Relaxed structures: WMoS4

In strained WMoS4, one S atom in 16 (site 3 of 4) was replaced by P or As. All runs used one cell of 24 atoms, in which the atoms and the lattice normal to the strained plane relaxed.

WMoS4 (R3m), under +1% of biaxial strain in the (0001) plane, relaxed in PBE+D3(BJ) (VASP):
{"group": "R3m", "cell": {"a": 3.185, "c": 35.886}, "sites": [["Mo", "3a", 0, 0, 0.0002], ["S", "3a", 0, 0, 0.2902], ["S", "3a", 0, 0, 0.3767], ["S", "3a", 0, 0, 0.7899], ["S", "3a", 0, 0, 0.8769], ["W", "3a", 0, 0, 0.5001]]}

P substituting for S (site 3 of 4) in WMoS4 (R3m), under +1% of biaxial strain in the (0001) plane, 1 in 16, relaxed in PBE+D3(BJ) (VASP):
{"group": "R3m", "cell": {"a": 6.371, "c": 35.156}, "sites": [["Mo", "3a", 0, 0, 0.4986], ["Mo", "9b", 0.0002, 0.5001, 0.4988], ["P", "3a", 0, 0, 0.7127], ["S", "3a", 0, 0, 0.1216], ["S", "3a", 0, 0, 0.2097], ["S", "3a", 0, 0, 0.6233], ["S", "9b", 0.0005, 0.5002, 0.2096], ["S", "9b", 0.0025, 0.5012, 0.6233], ["S", "9b", 0.1671, 0.3343, 0.045], ["S", "9b", 0.1677, 0.3353, 0.4547], ["W", "3a", 0, 0, 0.0011], ["W", "9b", 0.1671, 0.3342, 0.3343]]}

As substituting for S (site 3 of 4) in WMoS4 (R3m), under +1% of biaxial strain in the (0001) plane, 1 in 16, relaxed in PBE+D3(BJ) (VASP):
{"group": "R3m", "cell": {"a": 6.371, "c": 35.303}, "sites": [["As", "3a", 0, 0, 0.716], ["Mo", "3a", 0, 0, 0.4992], ["Mo", "9b", 0.0002, 0.5001, 0.4991], ["S", "3a", 0, 0, 0.1219], ["S", "3a", 0, 0, 0.2097], ["S", "3a", 0, 0, 0.6234], ["S", "9b", 0.0025, 0.5013, 0.6227], ["S", "9b", 0.1667, 0.3335, 0.5431], ["S", "9b", 0.1669, 0.3338, 0.4553], ["S", "9b", 0.1671, 0.3341, 0.0441], ["W", "3a", 0, 0, 0.0004], ["W", "9b", 0.0017, 0.5009, 0.0002]]}
